Relaxed structures: RbH4VO2F4

One point defect at a time was put into RbH4VO2F4: H vacancy (site 2 of 2); O vacancy; H interstitial. The perfect cell has 24 atoms. Its lattice was held, and the atoms relaxed.

A neutral H vacancy (site 2 of 2) in RbH4VO2F4 (C2/c), 24-atom cell, spin-polarized, relaxed in r2SCAN:
23
Lattice="0 -6.2885 0 -5.9768 3.1443 0.0423 -0.8061 3.1443 -7.4901" pbc="T T T"
V -3.777 4.689 -7.468
F -1.891 -2.072 -7.375
F -4.195 2.971 -6.919
H -1.125 -1.46 -6.314
Rb -2.054 1.709 -5.688
O -0.656 -1.012 -5.531
O -3.701 -0.877 -5.504
H -4.557 -0.603 -5.095
H -3.219 -1.41 -4.831
F -5.857 -0.117 -4.282
V -0.432 -1.495 -3.907
F -2.22 -2.125 -3.732
F -4.634 2.137 -3.523
F -0.899 0.176 -3.15
H -3.591 1.367 -2.571
H -2.212 0.59 -2.367
O -0.343 -2.221 -1.917
O -3.063 0.837 -1.932
Rb -4.676 -1.704 -1.663
H -1.182 -2.509 -1.477
H -5.78 1.417 -1.214
F -2.394 -2.993 -0.558
F -4.788 2.1 -0.125

A neutral H vacancy (site 2 of 2) in RbH4VO2F4 (C2/c), 24-atom cell, spin-polarized, relaxed in PBEsol:
23
Lattice="0 -6.3048 0 -5.9254 3.1524 0.0748 -0.7585 3.1524 -7.5017" pbc="T T T"
F -1.831 -2.035 -7.356
F -4.091 3.01 -6.907
H -1.035 -1.37 -6.264
O -3.65 -0.882 -5.561
Rb -2.011 1.711 -5.599
O -0.581 -0.876 -5.501
H -4.514 -0.585 -5.13
H -3.129 -1.409 -4.875
F -5.752 -0.095 -4.341
V -0.405 -1.5 -3.887
F -2.219 -2.128 -3.835
F -4.536 2.124 -3.425
F -0.912 0.171 -3.08
H -3.578 1.362 -2.518
H -2.152 0.56 -2.333
O -0.354 -2.283 -1.929
O -3.016 0.826 -1.874
Rb -4.651 -1.718 -1.688
H -1.202 -2.574 -1.474
H -5.725 1.37 -1.185
F -2.407 -3.038 -0.584
F -4.747 2.06 -0.149
V -2.935 1.538 0.029

A neutral H vacancy (site 2 of 2) in RbH4VO2F4 (C2/c), 24-atom cell, spin-polarized, relaxed in r2SCAN+D3(BJ):
23
Lattice="0 -6.2088 0 -5.9641 3.1044 0.025 -0.8254 3.1044 -7.4119" pbc="T T T"
V -3.797 4.626 -7.395
F -1.912 -2.067 -7.342
F -4.216 2.909 -6.853
H -1.143 -1.473 -6.29
Rb -2.06 1.681 -5.619
O -0.665 -1.036 -5.504
O -3.692 -0.876 -5.434
H -4.55 -0.609 -5.024
H -3.21 -1.415 -4.765
F -5.838 -0.147 -4.22
V -0.435 -1.479 -3.873
F -2.218 -2.123 -3.679
F -4.627 2.14 -3.529
F -0.916 0.203 -3.152
H -3.602 1.37 -2.576
H -2.224 0.594 -2.369
O -0.345 -2.161 -1.878
O -3.08 0.832 -1.939
Rb -4.677 -1.674 -1.676
H -1.187 -2.454 -1.444
H -5.771 1.434 -1.188
F -2.395 -2.937 -0.555
F -4.787 2.09 -0.095

A neutral O vacancy in RbH4VO2F4 (C2/c), 24-atom cell, spin-polarized, relaxed in r2SCAN:
23
Lattice="0 -6.2885 0 -5.9768 3.1443 0.0423 -0.8061 3.1443 -7.4901" pbc="T T T"
F -1.963 -2.082 -7.393
F -4.347 3.024 -6.875
H -0.633 -1.272 -5.792
Rb -2.085 1.804 -5.767
O -3.649 -0.8 -5.578
H -5.95 2.24 -5.639
H -4.505 -0.582 -5.138
H -3.148 -1.368 -4.947
F -5.788 -0.196 -4.273
F -2.173 -2.185 -3.975
V -6.353 1.536 -3.74
F -4.563 2.132 -3.59
F -0.982 0.152 -3.403
H -3.587 1.343 -2.6
H -2.235 0.551 -2.416
O -3.074 0.791 -1.964
O -0.37 -2.216 -1.847
Rb -4.818 -1.721 -1.668
H -1.229 -2.493 -1.423
H -5.792 1.424 -1.145
F -2.476 -2.969 -0.663
F -4.822 2.122 -0.151
V -2.969 1.555 -0.017

A neutral O vacancy in RbH4VO2F4 (C2/c), 24-atom cell, spin-polarized, relaxed in PBEsol:
23
Lattice="0 -6.3048 0 -5.9254 3.1524 0.0748 -0.7585 3.1524 -7.5017" pbc="T T T"
F -1.895 -2.052 -7.338
F -4.276 3.069 -6.85
H -0.596 -1.254 -5.737
Rb -2.061 1.822 -5.742
O -3.605 -0.774 -5.617
H -5.849 2.288 -5.519
H -4.474 -0.553 -5.157
H -3.078 -1.347 -4.976
F -5.715 -0.187 -4.317
F -2.163 -2.159 -4.037
V -6.279 1.541 -3.729
F -4.476 2.106 -3.508
F -0.956 0.142 -3.332
H -3.555 1.329 -2.555
H -2.165 0.524 -2.386
O -0.359 -2.28 -1.897
O -3.014 0.774 -1.91
Rb -4.768 -1.72 -1.651
H -1.233 -2.548 -1.456
H -5.72 1.393 -1.159
F -2.447 -2.995 -0.679
F -4.787 2.109 -0.199
V -2.939 1.563 -0.004

A neutral O vacancy in RbH4VO2F4 (C2/c), 24-atom cell, spin-polarized, relaxed in r2SCAN+D3(BJ):
23
Lattice="0 -6.2088 0 -5.9641 3.1044 0.025 -0.8254 3.1044 -7.4119" pbc="T T T"
F -1.98 -2.071 -7.345
F -4.367 2.96 -6.809
H -0.656 -1.277 -5.752
Rb -2.09 1.764 -5.711
H -5.955 2.19 -5.631
O -3.644 -0.801 -5.506
H -4.504 -0.586 -5.071
H -3.147 -1.373 -4.875
F -5.784 -0.219 -4.229
F -2.178 -2.176 -3.906
V -6.347 1.52 -3.726
F -4.56 2.127 -3.599
F -0.993 0.176 -3.394
H -3.593 1.344 -2.605
H -2.242 0.553 -2.418
O -3.086 0.786 -1.97
O -0.368 -2.165 -1.812
Rb -4.813 -1.693 -1.681
H -1.231 -2.442 -1.395
H -5.779 1.433 -1.124
F -2.478 -2.911 -0.657
F -4.816 2.11 -0.124
V -2.966 1.531 -0.021

A neutral H interstitial in RbH4VO2F4 (C2/c), 24-atom cell, spin-polarized, relaxed in r2SCAN:
25
Lattice="0 -6.2885 0 -5.9768 3.1443 0.0423 -0.8061 3.1443 -7.4901" pbc="T T T"
V -3.765 -1.559 -7.455
F -1.93 -2.174 -7.382
F -4.408 2.932 -7.12
H -1.025 -1.486 -6.339
H -5.634 2.401 -6.029
Rb -2.042 1.678 -5.755
O -6.472 2.122 -5.597
O -3.725 -1.097 -5.423
H -4.593 -0.841 -4.995
H -3.261 -1.68 -4.781
F -5.853 -0.474 -4.199
V -0.491 -1.814 -3.682
F -4.488 1.92 -3.672
F -2.381 -2.517 -3.604
F -1.078 0.02 -3.037
H -3.73 1.605 -2.971
H -2.008 0.753 -2.549
H -2.361 -3.936 -2.442
O -2.739 1.476 -2.192
Rb -4.753 -1.824 -1.76
O -0.265 -2.423 -1.69
H -1.112 -2.571 -1.195
H -5.689 1.306 -1.064
F -2.397 -2.882 -0.384
F -4.806 2.172 -0.133

A neutral H interstitial in RbH4VO2F4 (C2/c), 24-atom cell, spin-polarized, relaxed in PBEsol:
25
Lattice="0 -6.3048 0 -5.9254 3.1524 0.0748 -0.7585 3.1524 -7.5017" pbc="T T T"
V -3.695 -1.567 -7.447
F -1.853 -2.182 -7.325
F -4.363 2.94 -7.047
H -1.01 -1.49 -6.317
H -5.544 2.442 -5.985
Rb -2.037 1.672 -5.774
O -6.389 2.144 -5.533
O -3.684 -1.095 -5.432
H -4.56 -0.826 -4.991
H -3.21 -1.689 -4.782
F -5.795 -0.443 -4.211
V -0.458 -1.818 -3.698
F -2.339 -2.509 -3.624
F -4.443 1.912 -3.633
F -1.031 0.009 -3.021
H -3.631 1.582 -2.894
H -1.925 0.728 -2.561
H -2.301 -3.927 -2.441
O -2.673 1.483 -2.181
O -0.267 -2.44 -1.744
Rb -4.701 -1.814 -1.685
H -1.123 -2.597 -1.223
H -5.619 1.311 -1.075
F -2.351 -2.897 -0.404
F -4.789 2.158 -0.187

A neutral H interstitial in RbH4VO2F4 (C2/c), 24-atom cell, spin-polarized, relaxed in r2SCAN+D3(BJ):
25
Lattice="0 -6.2088 0 -5.9641 3.1044 0.025 -0.8254 3.1044 -7.4119" pbc="T T T"
V -3.781 -1.537 -7.382
F -1.951 -2.163 -7.343
F -4.423 2.877 -7.048
H -1.046 -1.485 -6.301
H -5.642 2.365 -6.004
Rb -2.063 1.648 -5.684
O -6.484 2.087 -5.576
O -3.716 -1.074 -5.355
H -4.593 -0.833 -4.937
H -3.255 -1.66 -4.715
F -5.859 -0.498 -4.166
F -4.48 1.884 -3.692
V -0.49 -1.792 -3.648
F -2.385 -2.484 -3.538
F -1.078 0.041 -3.012
H -3.724 1.57 -2.962
H -2.011 0.743 -2.537
H -2.393 -3.867 -2.438
O -2.762 1.459 -2.185
Rb -4.743 -1.798 -1.766
O -0.251 -2.38 -1.657
H -1.105 -2.529 -1.174
H -5.671 1.311 -1.042
F -2.396 -2.825 -0.391
F -4.801 2.163 -0.098
